Crystal record: CaBe2AsP (C2/m)

CaBe2AsP was derived from CaBe2P2 (P-3m1) by replacing 50% of the P by As in an ordered pattern.

Method
Our DFT code relaxed the cell in PBE, with our DFT code's soft PAW datasets, plane waves to 420 eV, Gaussian smearing of 0.02 eV. That geometry also served for the hybrid HSE06@PBE (GPAW) and r2SCAN (VASP). A copy was also relaxed with the machine-learned potential PET-OMat-S.

Computing times, on virtual CPUs of a shared Intel Xeon (Granite Rapids) server
Method | k-points | One run
PBE (our DFT code) | 7×7×7 | 48 s on 1 CPU
r2SCAN (VASP) | 7×7×7 | not given
HSE06@PBE (GPAW) | 4×4×4 | not given
PET-OMat-S | n/a | under 1 s on 1 CPU
One run is the wall time to compute the 10-atom cell from scratch, at fixed geometry with those k-points, plus any analysis of its bands, orbitals and charges, which differs between methods.

The formation energy's elemental references include orthorhombic P. In r2SCAN, the conduction edge lies off the points of symmetry and was only roughly located, which at times puts the electron mass 10% or more off.

Structure
Monoclinic, C2/m (No. 12), with a = 14.939 Å, b = 3.809 Å, c = 6.603 Å, β = 116.1°
Be 4i (0.5639, 0, 0.239), 4i (0.0597, 0, 0.720)
As 4i (0.3909, 0, 0.058)
P 4i (0.1079, 0, 0.443)
Ca 4i (0.2506, 0, 0.255)

Be has 2 As at 2.32 to 2.34 and 2 P at 2.24 to 2.26 Å.

Properties
Property | Method and value
Band gap (eV) | PBE gives 0.62, HSE06@PBE gives 1.33, r2SCAN gives 0.90
Formation energy (eV/atom) | PBE gives −0.682, PET-OMat-S gives −0.681
Volume per atom (Å³) | PBE gives 16.87, PET-OMat-S gives 16.97
Bulk modulus (GPa) | PBE gives 76, PET-OMat-S gives 74
Harmonic-mean electron mass (m_e) | r2SCAN gives 0.438
Harmonic-mean hole mass (m_e) | PBE gives 0.25, r2SCAN gives 0.25

In PBE the gap is indirect; the valence edge is mainly As p and P p. r2SCAN+D4 in our DFT code has no result, as its dispersion term jumps near this geometry.

Stability
At 0 K, PBE finds no imaginary vibration at the zone centre. Its PBE energy of mixing from CaBe2P2 and CaBe2As2 in the P-3m1 structure is +4 meV/atom.